Relaxed structures: Cu2CdSiSe3Te

In Cu2CdSiSe3Te, every Cu atom was replaced by Li or Au. Each began in the structure of Cu2CdSiSe3Te, and the atoms and the lattice relaxed within its symmetry.

Cu2CdSiSe3Te (Cm), relaxed in PBEsol (our DFT code):
{"group": "Cm", "cell": {"a": 8.21, "b": 8.17, "c": 6.829, "beta": 125.94}, "sites": [["Cd", "2a", 0.0057, 0.5, 0.5228], ["Cu", "4b", 0.4979, 0.2635, 0.9999], ["Se", "2a", 0.1085, 0, 0.2523], ["Se", "4b", 0.1422, 0.2241, 0.7799], ["Si", "2a", 0.0226, 0, 0.5203], ["Te", "2a", 0.1441, 0.5, 0.2368]]}

Cu2CdSiSe3Te (Cm), relaxed in WC (SIESTA):
{"group": "Cm", "cell": {"a": 8.303, "b": 8.247, "c": 6.885, "beta": 126.11}, "sites": [["Cd", "2a", 0.009, 0.5, 0.5253], ["Cu", "4b", 0.4966, 0.2645, 0.9992], ["Se", "2a", 0.1125, 0, 0.256], ["Se", "4b", 0.1408, 0.2242, 0.7788], ["Si", "2a", 0.0212, 0, 0.5184], ["Te", "2a", 0.1435, 0.5, 0.2363]]}

Li2CdSiSe3Te (Cm), relaxed in WC (SIESTA):
{"group": "Cm", "cell": {"a": 8.361, "b": 8.193, "c": 7.129, "beta": 124.47}, "sites": [["Cd", "2a", 0.0109, 0.5, 0.5202], ["Li", "4b", 0.4917, 0.2721, 0.9964], ["Se", "2a", 0.125, 0, 0.2821], ["Se", "4b", 0.1316, 0.2217, 0.7643], ["Si", "2a", 0.0216, 0, 0.52], ["Te", "2a", 0.1568, 0.5, 0.2481]]}

Au2CdSiSe3Te (Cm), unstable to distortion according to a learned potential, relaxed in PBEsol (our DFT code):
{"group": "Cm", "cell": {"a": 8.535, "b": 8.349, "c": 7.051, "beta": 125.55}, "sites": [["Au", "4b", 0.4611, 0.2726, 0.0162], ["Cd", "2a", 0.0555, 0.5, 0.5242], ["Se", "2a", 0.1558, 0, 0.2928], ["Se", "4b", 0.11, 0.2227, 0.7506], ["Si", "2a", 0.0363, 0, 0.5137], ["Te", "2a", 0.1712, 0.5, 0.2275]]}

Au2CdSiSe3Te (Cm), unstable to distortion according to a learned potential, relaxed in r2SCAN (our DFT code):
{"group": "Cm", "cell": {"a": 8.633, "b": 8.343, "c": 7.244, "beta": 125.79}, "sites": [["Au", "4b", 0.0468, 0.2259, 0.9733], ["Cd", "2a", 0.4381, 0, 0.4806], ["Se", "2a", 0.3422, 0.5, 0.7025], ["Se", "4b", 0.391, 0.2783, 0.26], ["Si", "2a", 0.4602, 0.5, 0.4877], ["Te", "2a", 0.323, 0, 0.7708]]}
